Relaxed structures: TaNbP2

Films of TaNbP2 with (010) faces were cut to different thicknesses. Each has the bulk's composition, and bare surfaces. Indices refer to the conventional cell of the ordered crystal (Cm). On the tetragonal axes of the simpler crystal in which Nb and Ta aren't told apart, (010) is of the type {100}. The in-plane lattice was held at the bulk's, and all atoms relaxed.

TaNbP2 (Cm), relaxed in PBE (GPAW):
{"group": "Cm", "cell": {"a": 11.911, "b": 3.341, "c": 6.681, "beta": 106.28}, "sites": [["Nb", "2a", 0.2504, 0, 0.8755], ["Nb", "2a", 0.5, 0, 0.7502], ["P", "2a", 0.1672, 0.5, 0.0832], ["P", "2a", 0.1674, 0.5, 0.584], ["P", "2a", 0.417, 0.5, 0.4589], ["P", "2a", 0.4175, 0.5, 0.9584], ["Ta", "2a", 0.0002, 0.5, 0.2499], ["Ta", "2a", 0.2498, 0, 0.3746]]}

The (010) surface of TaNbP2 (Cm), 5.0 Å film, relaxed in PBE (GPAW):
24
Lattice="6.681 -0.0001 0 -3.3393 11.4338 0 0 0 16.3407" pbc="T T F"
Nb 1.67 0.057 6.548
P 0.012 9.675 6.474
P 3.334 9.674 6.481
Ta 5.021 0.105 6.569
Ta 3.404 2.595 6.586
Nb -0.076 2.656 6.559
P -1.672 6.726 6.6
P 1.672 6.735 6.575
P 3.317 0.819 8.17
P 0.028 0.902 8.17
P 1.674 3.671 8.17
P 5.002 3.7 8.17
Nb 0.003 5.706 8.17
Ta 3.333 5.709 8.17
Ta 1.673 8.64 8.17
Nb -1.664 8.651 8.17
P -1.672 6.726 9.741
Nb 1.67 0.057 9.793
Ta 5.021 0.105 9.772
Ta 3.404 2.595 9.754
Nb -0.076 2.656 9.782
P 1.672 6.735 9.766
P 0.012 9.675 9.866
P 3.334 9.674 9.86

The (010) surface of TaNbP2 (Cm), 6.7 Å film, relaxed in PBE (GPAW):
32
Lattice="6.681 -0.0001 0 -3.3393 11.4338 0 0 0 18.011" pbc="T T F"
P 1.681 6.747 6.348
P -1.676 6.74 6.355
P -0.003 9.755 6.431
P 3.345 9.762 6.427
Nb -0.023 2.582 6.743
Nb 1.676 0.142 6.753
Ta 5.007 0.132 6.785
Ta 3.361 2.584 6.755
Nb -0.001 5.672 7.923
Ta 3.344 5.666 7.923
Nb -1.666 8.601 7.973
Ta 1.668 8.612 7.958
P 1.666 3.684 8.192
P 5.015 3.693 8.217
P 0.011 0.894 8.455
P 3.327 0.893 8.462
P 1.657 6.61 9.549
P -1.658 6.611 9.556
P -0.004 9.401 9.819
P 3.346 9.41 9.794
Nb 0.003 2.884 10.038
Ta 3.337 2.895 10.053
Nb -1.67 11.389 10.088
Ta 1.675 11.383 10.088
Ta 3.337 5.849 11.226
Nb 0.006 5.859 11.258
Nb -1.693 8.299 11.268
Ta 1.691 8.301 11.256
P 1.666 4.038 11.58
P 5.015 4.045 11.584
P -0.006 1.023 11.656
P 3.351 1.03 11.663

The (010) surface of TaNbP2 (Cm), 8.4 Å film, relaxed in PBE (GPAW):
40
Lattice="6.681 -0.0001 0 -3.3393 11.4338 0 0 0 19.6813" pbc="T T F"
P -1.678 6.698 6.524
P 1.682 6.703 6.512
P -0.001 9.707 6.488
P 3.343 9.716 6.486
Nb 1.681 0.11 6.573
Ta 5.002 0.121 6.605
Nb -0.052 2.649 6.577
Ta 3.39 2.603 6.587
P 1.675 3.745 8.077
P 5.006 3.75 8.139
Nb -0.002 5.724 8.133
Ta 3.345 5.734 8.143
Nb -1.671 8.587 8.086
Ta 1.673 8.591 8.068
P 0.012 0.927 8.235
P 3.327 0.904 8.26
Nb 0.015 2.86 9.841
Ta 3.324 2.858 9.841
P -1.663 6.677 9.841
P 1.663 6.69 9.841
P 0.002 9.455 9.841
P 3.342 9.452 9.841
Nb -1.679 11.373 9.841
Ta 1.682 11.366 9.841
P 0.012 0.927 11.446
P 3.327 0.904 11.422
P 5.006 3.75 11.542
Nb -0.002 5.724 11.549
Ta 3.345 5.734 11.538
P 1.675 3.745 11.604
Nb -1.671 8.587 11.595
Ta 1.673 8.591 11.613
Nb 1.681 0.11 13.109
Ta 5.002 0.121 13.076
Nb -0.052 2.649 13.104
Ta 3.39 2.603 13.095
P -1.678 6.698 13.158
P 1.682 6.703 13.169
P -0.001 9.707 13.193
P 3.343 9.716 13.195
